Computed properties of Hf5MnCo4 (P4/mmm)

Hf5MnCo4 was derived from Hf5MoRu4 (P4/mmm) by replacing Ru by Co, then replacing Mo by Mn.

Our DFT code relaxed the cell in r2SCAN, with our DFT code's soft PAW datasets, plane waves to 500 eV, Gaussian smearing of 0.1 eV. A copy was also relaxed with the hybrid HSE06 (our DFT code) and PBEsol (our DFT code).

Computing times, on virtual CPUs of a shared AMD EPYC server
Method | k-points | One run
r2SCAN (our DFT code) | 10×10×2 | 1.8 min on 2 CPUs
r2SCAN (GPAW) | 10×10×2 | not given
PBEsol (our DFT code) | 10×10×2 | 98 s on 1 CPU
r2SCAN (our DFT code, second run) | 10×10×2 | 96 s on 1 CPU
HSE06 (our DFT code) | 10×10×2 | 55 s on 16 CPUs
PBEsol+DMFT (w2dynamics) | 12×12×2 | not given
One run is the wall time to compute the 10-atom cell from scratch, at fixed geometry with those k-points, plus any analysis of its bands, orbitals and charges, which differs between methods. DMFT's k-points and times are for primitive cells, which can have fewer atoms, and one run covers its bands and all the iterations of its loop.

r2SCAN tends to overstate a metal's moments. The formation energy's elemental references include antiferromagnetic fcc Mn. HSE06 tends to make a metal's bands too wide and its moments too large, so a GGA is often nearer to measurement. The density of states is a broadened average over interpolated bands, and can be 20% or more from the value at the Fermi level itself. Bulk Hf5MnCo4 was computed with parallel spins. At its relaxed geometry under PBEsol, the lower of two antiparallel starts ends within 15 meV per magnetic atom, so the true order is left open. That test may not hold for r2SCAN, which finds much larger moments.

{"space_group": "P4/mmm (No. 123)", "abc_angstrom": [3.157, 3.157, 15.845], "angles": [90, 90, 90], "sites": [["Mn", "1d", 0.5, 0.5, 0.5], ["Co", "2h", 0.5, 0.5, 0.0997], ["Co", "2h", 0.5, 0.5, 0.2988], ["Hf", "1a", 0, 0, 0], ["Hf", "2g", 0, 0, 0.2013], ["Hf", "2g", 0, 0, 0.4031]]}

Method | Formation energy (eV/atom) | Spin moment per atom (μB) | Volume per atom (Å³) | Density of states at E_F (states/eV per atom)
r2SCAN | −0.346 | 0.32 | 15.79 | 0.47
HSE06 | −0.345 | 0.33 | 16.29 | 0.34
PBEsol | −0.356 | 0.19 | 15.09 | 0.77

It has no band gap in r2SCAN. It has none in HSE06 either. Dynamical mean-field theory (PBEsol+DMFT in w2dynamics; U = 7.3 eV and J = 0.88 eV on Co d; U = 6 eV and J = 0.76 eV on Mn d) describes the paramagnet at 600 K. Such results depend on U and J. The paramagnet is a Fermi liquid. It has a mass enhancement of 1.7 and no large unscreened d moment.

At 0 K, the machine-learned potential PET-OMat-S finds no imaginary vibration in a supercell of 40 atoms.